Relaxed structures: TeMoO6

In TeMoO6, every O atom was replaced by S or Se. Each began in the structure of TeMoO6, and the atoms and the lattice relaxed within its symmetry.

TeMoO6 (P4/mmm), unstable to distortion according to a learned potential, relaxed in PBE (VASP):
{"group": "P4/mmm", "cell": {"a": 5.39, "c": 3.812}, "sites": [["Mo", "1c", 0.5, 0.5, 0], ["O", "1b", 0, 0, 0.5], ["O", "1d", 0.5, 0.5, 0.5], ["O", "4j", 0.251, 0.251, 0], ["Te", "1a", 0, 0, 0]]}
